Relaxed structures: SrPdAg4

One point defect at a time was put into SrPdAg4: Sr vacancy; Pd-on-Ag antisite; O interstitial. The perfect cell has 24 atoms. Its lattice was held, and the atoms relaxed.

A neutral Sr vacancy in SrPdAg4 (F-43m), 24-atom cell, relaxed in r2SCAN:
{"group": "P-43m", "cell": {"a": 7.843}, "sites": [["Ag", "4e", 0.3743, 0.3743, 0.3743], ["Ag", "12i", 0.1215, 0.1215, 0.3703], ["Pd", "4e", 0.2667, 0.2667, 0.7333], ["Sr", "3c", 0, 0.5, 0.5]]}

A neutral Sr vacancy in SrPdAg4 (F-43m), 24-atom cell, relaxed in PBEsol:
{"group": "P-43m", "cell": {"a": 7.75}, "sites": [["Ag", "4e", 0.3745, 0.3745, 0.3745], ["Ag", "12i", 0.1217, 0.1217, 0.3707], ["Pd", "4e", 0.263, 0.263, 0.737], ["Sr", "3c", 0, 0.5, 0.5]]}

A neutral Pd-on-Ag antisite in SrPdAg4 (F-43m), 24-atom cell, relaxed in r2SCAN:
{"group": "R3m", "cell": {"a": 11.092, "c": 13.585}, "sites": [["Ag", "9b", 0.0839, 0.1677, 0.7918], ["Ag", "9b", 0.1653, 0.0827, 0.4612], ["Ag", "9b", 0.1676, 0.3351, 0.9582], ["Ag", "18c", 0.084, 0.4167, 0.7922], ["Pd", "3a", 0, 0, 0.2417], ["Pd", "3a", 0, 0, 0.6264], ["Pd", "9b", 0.1673, 0.3345, 0.5822], ["Sr", "3a", 0, 0, 0.9984], ["Sr", "9b", 0.1694, 0.3389, 0.3334]]}

A neutral Pd-on-Ag antisite in SrPdAg4 (F-43m), 24-atom cell, relaxed in PBEsol:
{"group": "R3m", "cell": {"a": 10.96, "c": 13.423}, "sites": [["Ag", "9b", 0.0839, 0.1677, 0.7912], ["Ag", "9b", 0.1655, 0.0827, 0.4606], ["Ag", "9b", 0.1674, 0.3348, 0.9578], ["Ag", "18c", 0.084, 0.4166, 0.7919], ["Pd", "3a", 0, 0, 0.2459], ["Pd", "3a", 0, 0, 0.6258], ["Pd", "9b", 0.0033, 0.5016, 0.2499], ["Sr", "3a", 0, 0, 0.9982], ["Sr", "9b", 0.1689, 0.3378, 0.3333]]}

A neutral O interstitial in SrPdAg4 (F-43m), 24-atom cell, relaxed in r2SCAN:
25
Lattice="0 -7.8433 0 0 0 -7.8433 7.8433 0 0" pbc="T T T"
Sr 3.871 -3.845 -7.742
Ag 0.96 -4.886 -6.883
Ag 6.826 -2.948 -6.889
Ag 2.902 -6.816 -6.786
Ag 4.777 -0.916 -6.664
Pd 5.905 -5.935 -5.856
Pd 1.961 -1.704 -5.882
Ag 7.022 -0.911 -5.052
Ag 1.057 -6.816 -4.941
Ag 3.015 -4.9 -4.829
Ag 4.989 -2.956 -4.827
Sr 0.101 -3.845 -3.973
Sr 4.188 -0.068 -3.656
Ag 7.059 -6.676 -3.085
Ag 1.179 -0.916 -3.066
Ag 4.932 -4.918 -2.912
Ag 3.016 -2.956 -2.854
Pd 1.987 -5.935 -1.938
Pd 5.907 -2.519 -1.936
O 5.905 -0.452 -1.938
Ag 6.886 -4.915 -0.958
Ag 0.955 -2.948 -1.017
Ag 4.758 -6.676 -0.785
Ag 2.791 -0.911 -0.821
Sr 7.624 -0.067 -0.22

A neutral O interstitial in SrPdAg4 (F-43m), 24-atom cell, relaxed in PBEsol:
25
Lattice="0 -7.7496 0 0 0 -7.7496 7.7496 0 0" pbc="T T T"
Sr 3.828 -3.806 -7.66
Ag 0.953 -4.823 -6.797
Ag 6.742 -2.915 -6.809
Ag 2.878 -6.737 -6.702
Ag 4.743 -0.904 -6.607
Pd 5.836 -5.844 -5.793
Pd 1.976 -1.732 -5.774
Ag 6.935 -0.907 -4.974
Ag 1.048 -6.737 -4.872
Ag 2.961 -4.811 -4.788
Ag 4.924 -2.909 -4.773
Sr 0.089 -3.806 -3.922
Sr 4.108 -0.056 -3.642
Ag 6.958 -6.604 -3.043
Ag 1.142 -0.904 -3.006
Ag 4.861 -4.865 -2.889
Ag 2.977 -2.909 -2.826
Pd 1.957 -5.844 -1.913
Pd 5.834 -2.486 -1.916
O 5.835 -0.459 -1.915
Ag 0.941 -2.915 -1.008
Ag 6.804 -4.867 -0.946
Ag 4.706 -6.604 -0.791
Ag 2.776 -0.907 -0.815
Sr 7.561 -0.058 -0.189
